Relaxed structures: Li2Ga2S3Se

Shear strain was applied to Li2Ga2S3Se between [001] and [010]. The strain is the decrease of the right angle between them, in hundredths of a radian. Indices refer to the conventional cell of the ordered crystal (C2). On the tetragonal axes of the simpler crystal in which S and Se aren't told apart, [001] is of the type <100> and [010] is of the type <100>. Only the atoms relaxed in the strained cells.

Li2Ga2S3Se (C2), relaxed in PBEsol (our DFT code):
{"group": "C2", "cell": {"a": 11.739, "b": 5.586, "c": 5.665, "beta": 118.12}, "sites": [["Ga", "4c", 0.1262, 0.4826, 0.3811], ["Li", "4c", 0.1331, 0.9999, 0.8705], ["S", "2b", 0, 0.2543, 0.5], ["S", "4c", 0.2497, 0.2343, 0.2738], ["Se", "2a", 0, 0.7292, 0]]}

Li2Ga2S3Se (C2), relaxed in optB88-vdW (CP2K):
{"group": "C2", "cell": {"a": 11.946, "b": 5.605, "c": 5.688, "beta": 117.73}, "sites": [["Ga", "4c", 0.1256, 0.4834, 0.3822], ["Li", "4c", 0.1336, 0.999, 0.8704], ["S", "2b", 0, 0.2486, 0.5], ["S", "4c", 0.2492, 0.2347, 0.2692], ["Se", "2a", 0, 0.7341, 0]]}

Li2Ga2S3Se (C2), +2.25% shear strain between [001] and [010], relaxed in r2SCAN (our DFT code):
8
Lattice="-2.8089 -2.8401 -5.2035 -2.7458 2.7775 -5.2035 5.685 0.0641 0.0008" pbc="T T T"
Li -4.084 -0.049 -9.052
S -0.036 1.308 -7.794
Ga -1.312 -0.111 -6.523
S 0.062 -1.362 -5.193
Se 2.909 1.3 -5.189
Ga 1.44 -0.082 -3.889
S 0.197 1.333 -2.588
Li 4.216 0.044 -1.396

Li2Ga2S3Se (C2), +2.25% shear strain between [001] and [010], relaxed in PBEsol (our DFT code):
8
Lattice="-2.7983 -2.8242 -5.1766 -2.7355 2.762 -5.1766 5.6655 0.0637 -0.0002" pbc="T T T"
Li -4.063 -0.047 -8.999
S -0.023 1.297 -7.755
Ga -1.308 -0.111 -6.485
S 0.063 -1.372 -5.166
Se 2.899 1.313 -5.163
Ga 1.437 -0.082 -3.872
S 0.185 1.323 -2.572
Li 4.196 0.046 -1.401

Li2Ga2S3Se (C2), +2.25% shear strain between [001] and [010], relaxed in optB88-vdW (CP2K):
8
Lattice="-2.8103 -2.8348 -5.2863 -2.7472 2.7723 -5.2863 5.6882 0.064 0.0007" pbc="T T T"
Li -4.077 -0.052 -9.184
S 0 1.304 -7.925
Ga -1.306 -0.105 -6.615
S 0.062 -1.408 -5.277
Se 2.91 1.345 -5.271
Ga 1.432 -0.079 -3.959
S 0.162 1.329 -2.622
Li 4.21 0.042 -1.434

Li2Ga2S3Se (C2), +4.5% shear strain between [001] and [010], relaxed in r2SCAN (our DFT code):
8
Lattice="-2.8404 -2.8714 -5.2035 -2.7143 2.7462 -5.2035 5.685 0.1282 0.0008" pbc="T T T"
Li -4.084 -0.094 -9.073
S -0.021 1.296 -7.782
Ga -1.314 -0.125 -6.526
S 0.059 -1.361 -5.183
Se 2.911 1.332 -5.175
Ga 1.438 -0.067 -3.892
S 0.212 1.346 -2.576
Li 4.216 0.092 -1.416

Li2Ga2S3Se (C2), +4.5% shear strain between [001] and [010], relaxed in PBEsol (our DFT code):
8
Lattice="-2.8298 -2.8554 -5.1766 -2.7041 2.7309 -5.1766 5.6655 0.1275 -0.0002" pbc="T T T"
Li -4.063 -0.092 -9.022
S -0.007 1.285 -7.742
Ga -1.31 -0.124 -6.487
S 0.061 -1.371 -5.156
Se 2.9 1.345 -5.148
Ga 1.435 -0.067 -3.874
S 0.2 1.336 -2.56
Li 4.196 0.094 -1.424

Li2Ga2S3Se (C2), +4.5% shear strain between [001] and [010], relaxed in optB88-vdW (CP2K):
8
Lattice="-2.8419 -2.8661 -5.2863 -2.7157 2.7411 -5.2863 5.6882 0.1279 0.0007" pbc="T T T"
Li -4.077 -0.099 -9.208
S 0.016 1.293 -7.913
Ga -1.306 -0.117 -6.619
S 0.058 -1.407 -5.267
Se 2.911 1.376 -5.257
Ga 1.429 -0.064 -3.959
S 0.177 1.342 -2.609
Li 4.211 0.09 -1.455

Li2Ga2S3Se (C2), +6.75% shear strain between [001] and [010], relaxed in r2SCAN (our DFT code):
8
Lattice="-2.8719 -2.9027 -5.2035 -2.6827 2.7149 -5.2035 5.685 0.1923 0.0008" pbc="T T T"
Li -4.084 -0.14 -9.094
S -0.006 1.284 -7.77
Ga -1.315 -0.139 -6.529
S 0.055 -1.36 -5.174
Se 2.913 1.364 -5.162
Ga 1.436 -0.051 -3.895
S 0.227 1.36 -2.564
Li 4.217 0.14 -1.437

Li2Ga2S3Se (C2), +6.75% shear strain between [001] and [010], relaxed in PBEsol (our DFT code):
8
Lattice="-2.8612 -2.8865 -5.1766 -2.6726 2.6997 -5.1766 5.6655 0.1912 -0.0002" pbc="T T T"
Li -4.062 -0.138 -9.046
S 0.008 1.273 -7.729
Ga -1.311 -0.138 -6.49
S 0.058 -1.37 -5.146
Se 2.9 1.377 -5.134
Ga 1.433 -0.052 -3.876
S 0.215 1.35 -2.547
Li 4.197 0.141 -1.446

Li2Ga2S3Se (C2), +6.75% shear strain between [001] and [010], relaxed in optB88-vdW (CP2K):
8
Lattice="-2.8734 -2.8973 -5.2863 -2.6841 2.7098 -5.2863 5.6882 0.1919 0.0007" pbc="T T T"
Li -4.076 -0.144 -9.231
S 0.032 1.281 -7.901
Ga -1.309 -0.131 -6.622
S 0.055 -1.405 -5.257
Se 2.912 1.409 -5.243
Ga 1.428 -0.049 -3.96
S 0.192 1.355 -2.597
Li 4.212 0.136 -1.477
